Tetragonal Pt3Pd3Sb2 from first principles

The starting structure is that of Pt3Sb (I4/mmm), with half of the Pt replaced by Pd in one ordered arrangement.

Structure relaxed by PBEsol in the program GPAW. Relaxed separately: the machine-learned potential MACE-MPA-0.

Computing times, on virtual CPUs of a shared server
Method | k-points | One run
PBEsol (GPAW) | 9×9×9 | 7.8 min on 8 CPUs
revTPSS (VASP) | 9×9×9 | not given
MACE-MPA-0 | n/a | under 1 s on 1 CPU
One run is the wall time to compute the 8-atom cell from scratch, at fixed geometry with those k-points, plus any analysis of its bands, orbitals and charges, which differs between methods.

A machine-learned potential finds that this structure, once disturbed, distorts and gains at least 20 meV per atom. The density of states is a broadened average over interpolated bands, and can be 20% or more from the value at the Fermi level itself. The orbitals' densities at the program's own Fermi level add up to more than the PBEsol density of states. Two such values in three are over 10% too low, and some by half.

Formation energy (eV/atom): PBEsol gives −0.328, MACE-MPA-0 gives −0.308
Volume per atom (Å³): PBEsol gives 16.15, MACE-MPA-0 gives 17.03
Bulk modulus (GPa): MACE-MPA-0 gives 169
Density of states at E_F (states/eV per atom): PBEsol gives 0.18

It has no band gap in PBEsol, and the states at the Fermi level are mainly Pt d and Pd d.

At 0 K, MACE-MPA-0 finds it unstable, with imaginary vibration in a supercell of 32 atoms (down to 46i cm⁻¹).

Tetragonal, I-4m2 (No. 119), with a = 3.958 Å, c = 16.490 Å
Pd 2d (1/2, 0, 1/4), 4e (0, 0, 0.3819)
Sb 4e (0, 0, 0.1333)
Pt 4f (0, 1/2, 0.0002), 2c (0, 1/2, 1/4)